Relaxed structures: Mg3MnO4

A uniaxial stress strained Mg3MnO4 along [001]. Positive strain is tensile. Indices refer to the conventional cell of the ordered crystal (C2/m). On the cubic axes of the simpler crystal in which Mg and Mn aren't told apart, [001] is of the type <211>. The atoms and the rest of the lattice relaxed, so that the only stress is the imposed one.

Mg3MnO4 (C2/m), -1.5% uniaxial strain along [001], spin-polarized, relaxed in PBEsol:
{"group": "C2/m", "cell": {"a": 10.058, "b": 3.012, "c": 5.155, "beta": 100.2}, "sites": [["Mg", "2c", 0, 0, 0.5], ["Mg", "4i", 0.2482, 0, 0.2496], ["Mn", "2b", 0, 0.5, 0], ["O", "4i", 0.126, 0.5, 0.3812], ["O", "4i", 0.1312, 0, 0.8687]]}

Mg3MnO4 (C2/m), -0.75% uniaxial strain along [001], spin-polarized, relaxed in PBEsol:
{"group": "C2/m", "cell": {"a": 10.044, "b": 3.006, "c": 5.194, "beta": 100.21}, "sites": [["Mg", "2c", 0, 0, 0.5], ["Mg", "4i", 0.2482, 0, 0.2497], ["Mn", "2b", 0, 0.5, 0], ["O", "4i", 0.1259, 0.5, 0.3813], ["O", "4i", 0.1311, 0, 0.8687]]}

Mg3MnO4 (C2/m), +0.75% uniaxial strain along [001], spin-polarized, relaxed in PBEsol:
{"group": "C2/m", "cell": {"a": 10.015, "b": 2.993, "c": 5.272, "beta": 100.16}, "sites": [["Mg", "2c", 0, 0, 0.5], ["Mg", "4i", 0.2481, 0, 0.25], ["Mn", "2b", 0, 0.5, 0], ["O", "4i", 0.1259, 0.5, 0.3816], ["O", "4i", 0.1309, 0, 0.8687]]}

Mg3MnO4 (C2/m), +1.5% uniaxial strain along [001], spin-polarized, relaxed in PBEsol:
{"group": "C2/m", "cell": {"a": 9.999, "b": 2.987, "c": 5.312, "beta": 100.1}, "sites": [["Mg", "2c", 0, 0, 0.5], ["Mg", "4i", 0.2481, 0, 0.2503], ["Mn", "2b", 0, 0.5, 0], ["O", "4i", 0.1259, 0.5, 0.3817], ["O", "4i", 0.1308, 0, 0.8686]]}

Mg3MnO4 (C2/m), +1.5% uniaxial strain along [001], other dimensions held, spin-polarized, relaxed in PBEsol:
{"group": "C2/m", "cell": {"a": 10.034, "b": 2.999, "c": 5.312, "beta": 100.34}, "sites": [["Mg", "2c", 0, 0, 0.5], ["Mg", "4i", 0.2482, 0, 0.2501], ["Mn", "2b", 0, 0.5, 0], ["O", "4i", 0.1259, 0.5, 0.3814], ["O", "4i", 0.1308, 0, 0.8686]]}
